Crystal record: Zn2GeSiN4 (Pc)

The starting structure is that of ZnGeN2 (Pna2_1), with 1/2 of the Ge replaced by Si in one ordered arrangement.

How was it computed?
PBE: plane-wave DFT (our DFT code), gave the structure
HSE06: hybrid DFT (VASP), at the PBE geometry
MACE-MPA-0: machine-learned potential, relaxed for itself

Where are the atoms?
The crystal is monoclinic (Pc). Its primitive cell in extended XYZ format, in Å:
16
Lattice="5.1586 0 0.0005 0 6.4033 0 0.0006 0 5.3884" pbc="T T T"
N 2.044 5.678 3.211
N 4.647 3.806 2.103
N 4.648 2.597 4.797
N 2.043 0.725 0.517
N 1.758 2.308 3.057
N 1.758 4.095 0.362
N 4.458 5.438 5.102
N 4.457 0.966 2.408
Si 5.158 3.978 0.408
Si 5.158 2.425 3.102
Zn 5.153 5.571 3.143
Zn 2.585 2.431 4.925
Zn 2.585 3.972 2.231
Zn 5.153 0.832 0.449
Ge 2.582 5.583 4.996
Ge 2.582 0.821 2.302

What does the calculation predict?
Property | Method and value
Band gap (eV) | PBE gives 2.44, HSE06 gives 3.86
Formation energy (eV/atom) | PBE gives −0.449, MACE-MPA-0 gives −0.541
Volume per atom (Å³) | PBE gives 11.12, MACE-MPA-0 gives 11.23
Mean static permittivity | PBE gives 10.6
Bulk modulus (GPa) | MACE-MPA-0 gives 180
Mean electronic permittivity | PBE gives 5.59

In PBE the gap is direct; the valence edge is mainly N p; the conduction edge is mainly N s and Zn s.

What is known of its stability?
At 0 K, PBE finds no imaginary vibration at the zone centre.

Computing times, on virtual CPUs of a shared Intel Xeon (Granite Rapids) server
Method | k-points | One run
PBE (our DFT code) | 5×4×5 | 4 min on 1 CPU
HSE06 (VASP) | 3×2×3 | not given
MACE-MPA-0 | n/a | under 1 s on 1 CPU
One run is the wall time to compute the 16-atom cell from scratch, at fixed geometry with those k-points, plus any analysis of its bands, orbitals and charges, which differs between methods.